Trigonal Ru3CoRh2 from first principles

Ru3CoRh2 was derived from Ru3IrRh2 (P3m1; itself made from Ru by substitution) by replacing Ir by Co.

We optimised the atoms and lattice with plane-wave LDA in GPAW, keeping the symmetry. We then ran r2SCAN (VASP) on the result. For comparison we relaxed it with the machine-learned potential MACE-MPA-0.

Computing times, on virtual CPUs of a shared server
Method | k-points | One run
LDA (GPAW) | 15×15×3 | 2.5 min on 8 CPUs
r2SCAN (VASP) | 15×15×3 | not given
MACE-MPA-0 | n/a | under 1 s on 1 CPU
One run is the wall time to compute the 6-atom cell from scratch, at fixed geometry with those k-points, plus any analysis of its bands, orbitals and charges, which differs between methods.

The density of states is a broadened average over interpolated bands, and can be 20% or more from the value at the Fermi level itself. The spins were started parallel, and another order may lie lower.

Property | LDA | MACE-MPA-0 | r2SCAN
Formation energy (eV/atom) | 0.047 | 0.052 | n/a
Spin moment per atom (μB) | 0.21 | n/a | 0.35
Volume per atom (Å³) | 12.68 | 13.54 | n/a
Bulk modulus (GPa) | n/a | 294 | n/a
Density of states at E_F (states/eV per atom) | 1.06 | n/a | 1.01

It has no band gap in LDA, and the states at the Fermi level are mainly Ru d, Rh d and Co d.

At 0 K, MACE-MPA-0 finds no imaginary vibration at the zone centre. In LDA it is unstable against its elements.

data_Ru3CoRh2
_symmetry_space_group_name_H-M 'P3m1'
_symmetry_Int_Tables_number 156
_cell_length_a 2.652
_cell_length_b 2.652
_cell_length_c 12.49
_cell_angle_alpha 90
_cell_angle_beta 90
_cell_angle_gamma 120
loop_
_atom_site_label
_atom_site_fract_x
_atom_site_fract_y
_atom_site_fract_z
Ru1 0.3333 0.6667 0.2543
Ru2 0 0 0.7434
Ru3 0.3333 0.6667 0.9094
Rh1 0 0 0.0828
Rh2 0 0 0.4241
Co1 0.3333 0.6667 0.586